Relaxed structures: ZnGeO3

Biaxial strain was applied to ZnGeO3 in the (11-20) plane. Positive strain is tensile. The atoms and the rest of the lattice relaxed, so that the only stress is the imposed one.

ZnGeO3 (R-3), +1.5% biaxial strain in the (11-20) plane, relaxed in r2SCAN (our DFT code):
{"group": "P-1", "cell": {"a": 4.914, "b": 5.005, "c": 5.467, "alpha": 90.94, "beta": 116.16, "gamma": 119.29}, "sites": [["Ge", "2i", 0.3153, 0.6594, 0.9712], ["O", "2i", 0.1641, 0.4522, 0.2261], ["O", "2i", 0.2271, 0.2865, 0.7718], ["O", "2i", 0.4902, 0.9382, 0.7741], ["Zn", "2i", 0.2593, 0.1343, 0.3959]]}

ZnGeO3 (R-3), +1.5% biaxial strain in the (11-20) plane, relaxed in PBEsol (our DFT code):
{"group": "P-1", "cell": {"a": 4.928, "b": 5.017, "c": 5.449, "alpha": 91.18, "beta": 115.91, "gamma": 119.22}, "sites": [["Ge", "2i", 0.3149, 0.6595, 0.9708], ["O", "2i", 0.1641, 0.452, 0.227], ["O", "2i", 0.2275, 0.2852, 0.7694], ["O", "2i", 0.4899, 0.9377, 0.7717], ["Zn", "2i", 0.2561, 0.1336, 0.394]]}

ZnGeO3 (R-3), +3% biaxial strain in the (11-20) plane, relaxed in PBEsol (VASP) (doubtful: two programs disagree under PBEsol):
{"group": "P-1", "cell": {"a": 4.915, "b": 5.059, "c": 5.346, "alpha": 93.83, "beta": 111.91, "gamma": 118.44}, "sites": [["Ge", "2i", 0.3196, 0.6652, 0.9787], ["O", "2i", 0.1401, 0.4447, 0.2164], ["O", "2i", 0.2445, 0.2863, 0.7673], ["O", "2i", 0.4974, 0.0691, 0.2253], ["Zn", "2i", 0.2264, 0.1358, 0.3787]]}

ZnGeO3 (R-3), +3% biaxial strain in the (11-20) plane, other dimensions held, relaxed in r2SCAN (our DFT code):
{"group": "P-1", "cell": {"a": 4.966, "b": 5.078, "c": 5.564, "alpha": 63.28, "beta": 63.5, "gamma": 60.73}, "sites": [["Ge", "2i", 0.3429, 0.3393, 0.9742], ["O", "2i", 0.0605, 0.7118, 0.775], ["O", "2i", 0.2891, 0.5479, 0.224], ["O", "2i", 0.447, 0.0613, 0.7781], ["Zn", "2i", 0.1225, 0.1314, 0.6145]]}

ZnGeO3 (R-3), +3% biaxial strain in the (11-20) plane, other dimensions held, relaxed in PBEsol (our DFT code):
{"group": "P-1", "cell": {"a": 4.982, "b": 5.094, "c": 5.563, "alpha": 63.18, "beta": 63.4, "gamma": 60.73}, "sites": [["Ge", "2i", 0.3432, 0.3393, 0.9738], ["O", "2i", 0.0603, 0.7132, 0.7728], ["O", "2i", 0.2877, 0.5472, 0.2258], ["O", "2i", 0.4479, 0.0611, 0.7761], ["Zn", "2i", 0.1221, 0.1308, 0.6158]]}
